Relaxed structures: CdAl2Se4

The amount of As in CdAl2Se4 was varied, by putting it in place of one Se atom in cells of 56 and 14 atoms. In each cell the atoms and the lattice relaxed.

As substituting for Se in CdAl2Se4 (Fd-3m), 3.12% As, spin-polarized, relaxed in PBEsol (Quantum ESPRESSO):
{"group": "R3m", "cell": {"a": 15.314, "c": 18.721}, "sites": [["Al", "3a", 0, 0, 0.1256], ["Al", "9b", 0.0002, 0.5001, 0.1255], ["Al", "9b", 0.0834, 0.1669, 0.2927], ["Al", "9b", 0.1668, 0.0834, 0.9586], ["Al", "18c", 0.0836, 0.4168, 0.2917], ["As", "3a", 0, 0, 0.3577], ["Cd", "3a", 0, 0, 0.4947], ["Cd", "3a", 0, 0, 0.7498], ["Cd", "9b", 0.0001, 0.5, 0.7502], ["Cd", "9b", 0.0005, 0.5002, 0.4996], ["Se", "3a", 0, 0, 0.8886], ["Se", "9b", 0.0004, 0.5002, 0.8889], ["Se", "9b", 0.0005, 0.5002, 0.3612], ["Se", "9b", 0.0743, 0.1485, 0.0373], ["Se", "9b", 0.0919, 0.1837, 0.5462], ["Se", "9b", 0.1496, 0.0748, 0.2118], ["Se", "9b", 0.1847, 0.0923, 0.7041], ["Se", "18c", 0.0179, 0.2605, 0.3712], ["Se", "18c", 0.0925, 0.4079, 0.5464]]}

As substituting for Se in CdAl2Se4 (Fd-3m), 12.5% As, relaxed in PBEsol (Quantum ESPRESSO):
14
Lattice="0 5.4577 5.4577 5.4577 0 5.4577 5.3727 5.3727 0.085" pbc="T T T"
Al 1.32 1.32 1.37
Al 4.014 4.014 1.443
As 6.97 6.97 3.945
Se 3.93 3.93 3.995
Al 4.088 1.32 4.137
Al 1.32 4.088 4.137
Cd 5.472 5.472 5.443
Se 9.603 6.573 6.771
Se 6.573 9.603 6.771
Se 6.92 3.93 6.986
Se 3.93 6.92 6.986
Cd 8.139 8.139 8.234
Se 6.639 6.639 9.735
Se 9.603 9.603 9.8
